Computed properties of Li6Hf2S7 (C2/c)

Li6Hf2S7 was built from Li6Hf2O7 (C2/c) by replacing O by S.

The geometry is from PBE (VASP, 520 eV cutoff) under symmetry constraints. Single-point runs followed with the hybrid HSE06@PBE (GPAW) and r2SCAN+rVV10 (VASP). Values from the machine-learned potential SevenNet-0 follow a separate relaxation.

Computing times, on virtual CPUs of a shared server
Method | k-points | One run
PBE (VASP) | 3×3×2 | not given
r2SCAN+rVV10 (VASP) | 3×3×2 | not given
HSE06@PBE (GPAW) | 2×2×1 | 98 s on 12 CPUs
SevenNet-0 | n/a | under 1 s on 1 CPU
One run is the wall time to compute the 30-atom cell from scratch, at fixed geometry with those k-points, plus any analysis of its bands, orbitals and charges, which differs between methods.

The formation energy's elemental references include the S8 molecule. In PBE, the conduction edge lies off the points of symmetry and was only roughly located, which at times puts the electron mass 10% or more off.

The crystal is monoclinic, C2/c (No. 15), with a = 12.730 Å, b = 7.280 Å, c = 12.258 Å, β = 101.1°. Its sites are Li 8f (0.2885, 0.370, 0.1109), 8f (0.0697, 0.145, 0.1056), 8f (0.0731, 0.588, 0.1107); S 8f (0.2457, 0.110, 0.2521), 8f (0.1321, 0.133, 0.5018), 8f (0.3818, 0.130, 0.0252), 4e (0, 0.342, 1/4); Hf 8f (0.1852, 0.381, 0.3725). Li has 5 S at 2.45 to 2.76 Å; Hf has 6 S at 2.45 to 2.66 Å.

At 0 K, SevenNet-0 finds no imaginary vibration at the zone centre.

Property | Method and value
Band gap (eV) | PBE gives 1.90, HSE06@PBE gives 2.96, r2SCAN+rVV10 gives 2.22
Formation energy (eV/atom) | PBE gives −1.453, SevenNet-0 gives −1.448
Volume per atom (Å³) | PBE gives 18.58, SevenNet-0 gives 18.49
Bulk modulus (GPa) | SevenNet-0 gives 45
Harmonic-mean electron mass (m_e) | PBE gives 0.865

In PBE the gap is nearly direct; the valence edge is mainly S p; the conduction edge is mainly Hf d.